Relaxed structures: CF4

In CF4 at 8 GPa, every F atom was replaced by Cl, Br or I. Each began in the structure of CF4, and the atoms and the lattice relaxed at 8 GPa within its symmetry.

CF4 (C2/c), at 8 GPa, relaxed in vdW-DF3-opt1 (Quantum ESPRESSO):
{"group": "C2/c", "cell": {"a": 7.705, "b": 3.722, "c": 7.268, "beta": 117.98}, "sites": [["C", "4e", 0, 0.216, 0.25], ["F", "8f", 0.1124, 0.4225, 0.199], ["F", "8f", 0.1141, 0.0088, 0.4119]]}

CF4 (C2/c), at 8 GPa, relaxed in r2SCAN+D3(BJ)-ATM (our DFT code):
{"group": "C2/c", "cell": {"a": 7.692, "b": 3.732, "c": 7.292, "beta": 118.13}, "sites": [["C", "4e", 0, 0.2131, 0.25], ["F", "8f", 0.1113, 0.4166, 0.2], ["F", "8f", 0.1131, 0.009, 0.4098]]}

CCl4 (C2/c), at 8 GPa, relaxed in HSE06+D3 (VASP):
{"group": "C2/c", "cell": {"a": 9.634, "b": 4.646, "c": 9.134, "beta": 118.03}, "sites": [["C", "4e", 0, 0.2136, 0.25], ["Cl", "8f", 0.1174, 0.0003, 0.92], ["Cl", "8f", 0.1198, 0.4285, 0.1997]]}

CCl4 (C2/c), at 8 GPa, relaxed in rVV10 (our DFT code):
{"group": "C2/c", "cell": {"a": 9.684, "b": 4.602, "c": 9.051, "beta": 117.63}, "sites": [["C", "4e", 0, 0.2203, 0.25], ["Cl", "8f", 0.1188, 0.0013, 0.4242], ["Cl", "8f", 0.1219, 0.4412, 0.198]]}

CCl4 (C2/c), at 8 GPa, relaxed in r2SCAN+D3(BJ) (our DFT code):
{"group": "C2/c", "cell": {"a": 9.642, "b": 4.603, "c": 9.059, "beta": 117.76}, "sites": [["C", "4e", 0, 0.2185, 0.25], ["Cl", "8f", 0.1181, 0.0015, 0.4225], ["Cl", "8f", 0.1211, 0.4371, 0.1987]]}

CCl4 (C2/c), at 8 GPa, relaxed in vdW-DF3-opt1 (Quantum ESPRESSO):
{"group": "C2/c", "cell": {"a": 9.602, "b": 4.539, "c": 8.932, "beta": 117.49}, "sites": [["C", "4e", 0, 0.2225, 0.25], ["Cl", "8f", 0.119, 0.002, 0.4254], ["Cl", "8f", 0.1225, 0.4451, 0.1977]]}

CCl4 (C2/c), at 8 GPa, relaxed in r2SCAN+D3(BJ)-ATM (our DFT code):
{"group": "C2/c", "cell": {"a": 9.647, "b": 4.611, "c": 9.074, "beta": 117.79}, "sites": [["C", "4e", 0, 0.218, 0.25], ["Cl", "8f", 0.1181, 0.0012, 0.4223], ["Cl", "8f", 0.121, 0.4363, 0.1988]]}

CCl4 (C2/c), at 8 GPa, relaxed in LDA (CP2K):
{"group": "C2/c", "cell": {"a": 9.524, "b": 4.468, "c": 8.783, "beta": 117.33}, "sites": [["C", "4e", 0, 0.2248, 0.25], ["Cl", "8f", 0.1189, 0.0031, 0.4268], ["Cl", "8f", 0.1228, 0.4494, 0.1972]]}

CBr4 (C2/c), at 8 GPa, relaxed in HSE06+D3 (VASP):
{"group": "C2/c", "cell": {"a": 10.275, "b": 4.891, "c": 9.639, "beta": 117.57}, "sites": [["Br", "8f", 0.1202, 0.0022, 0.9266], ["Br", "8f", 0.1245, 0.4413, 0.1981], ["C", "4e", 0, 0.2184, 0.25]]}

CBr4 (C2/c), at 8 GPa, relaxed in rVV10 (our DFT code):
{"group": "C2/c", "cell": {"a": 10.388, "b": 4.868, "c": 9.575, "beta": 117.14}, "sites": [["Br", "8f", 0.1215, 0.0005, 0.9308], ["Br", "8f", 0.1262, 0.4541, 0.196], ["C", "4e", 0, 0.225, 0.25]]}

CBr4 (C2/c), at 8 GPa, relaxed in r2SCAN+D3(BJ) (our DFT code):
{"group": "C2/c", "cell": {"a": 10.307, "b": 4.865, "c": 9.582, "beta": 117.35}, "sites": [["Br", "8f", 0.1207, 0.0006, 0.9286], ["Br", "8f", 0.1252, 0.4483, 0.1971], ["C", "4e", 0, 0.2224, 0.25]]}

CBr4 (C2/c), at 8 GPa, relaxed in vdW-DF3-opt1 (Quantum ESPRESSO):
{"group": "C2/c", "cell": {"a": 10.28, "b": 4.799, "c": 9.439, "beta": 117.03}, "sites": [["Br", "8f", 0.1219, 0.0003, 0.9319], ["Br", "8f", 0.1268, 0.457, 0.1957], ["C", "4e", 0, 0.2265, 0.25]]}

CBr4 (C2/c), at 8 GPa, relaxed in r2SCAN+D3(BJ)-ATM (our DFT code):
{"group": "C2/c", "cell": {"a": 10.312, "b": 4.873, "c": 9.598, "beta": 117.38}, "sites": [["Br", "8f", 0.1207, 0.0007, 0.9283], ["Br", "8f", 0.1251, 0.4476, 0.1972], ["C", "4e", 0, 0.222, 0.25]]}

CBr4 (C2/c), at 8 GPa, relaxed in LDA (CP2K):
{"group": "C2/c", "cell": {"a": 10.251, "b": 4.731, "c": 9.294, "beta": 116.84}, "sites": [["Br", "8f", 0.1216, 0.0022, 0.4335], ["Br", "8f", 0.1263, 0.4646, 0.1945], ["C", "4e", 0, 0.2311, 0.25]]}

CI4 (C2/c), at 8 GPa, relaxed in HSE06+D3 (VASP):
{"group": "C2/c", "cell": {"a": 11.183, "b": 5.199, "c": 10.251, "beta": 116.62}, "sites": [["C", "4e", 0, 0.226, 0.25], ["I", "8f", 0.1225, 0.0023, 0.9331], ["I", "8f", 0.129, 0.4563, 0.1954]]}

CI4 (C2/c), at 8 GPa, relaxed in rVV10 (our DFT code):
{"group": "C2/c", "cell": {"a": 11.333, "b": 5.249, "c": 10.264, "beta": 116.39}, "sites": [["C", "4e", 0, 0.2321, 0.25], ["I", "8f", 0.1238, 0.0014, 0.9361], ["I", "8f", 0.13, 0.4675, 0.193]]}

CI4 (C2/c), at 8 GPa, relaxed in r2SCAN+D3(BJ) (our DFT code):
{"group": "C2/c", "cell": {"a": 11.232, "b": 5.23, "c": 10.263, "beta": 116.56}, "sites": [["C", "4e", 0, 0.2283, 0.25], ["I", "8f", 0.1231, 0.0016, 0.9342], ["I", "8f", 0.1294, 0.461, 0.1945]]}

CI4 (C2/c), at 8 GPa, relaxed in vdW-DF3-opt1 (Quantum ESPRESSO):
{"group": "C2/c", "cell": {"a": 11.171, "b": 5.168, "c": 10.121, "beta": 116.36}, "sites": [["C", "4e", 0, 0.2324, 0.25], ["I", "8f", 0.1244, 0.0021, 0.9371], ["I", "8f", 0.1308, 0.4692, 0.1929]]}

CI4 (C2/c), at 8 GPa, relaxed in r2SCAN+D3(BJ)-ATM (our DFT code):
{"group": "C2/c", "cell": {"a": 11.237, "b": 5.24, "c": 10.281, "beta": 116.57}, "sites": [["C", "4e", 0, 0.2279, 0.25], ["I", "8f", 0.123, 0.0016, 0.934], ["I", "8f", 0.1293, 0.4602, 0.1945]]}

CI4 (C2/c), at 8 GPa, relaxed in LDA (CP2K):
{"group": "C2/c", "cell": {"a": 11.157, "b": 5.122, "c": 10.022, "beta": 116.29}, "sites": [["C", "4e", 0, 0.2349, 0.25], ["I", "8f", 0.1242, 0.0006, 0.9386], ["I", "8f", 0.1303, 0.4747, 0.1922]]}
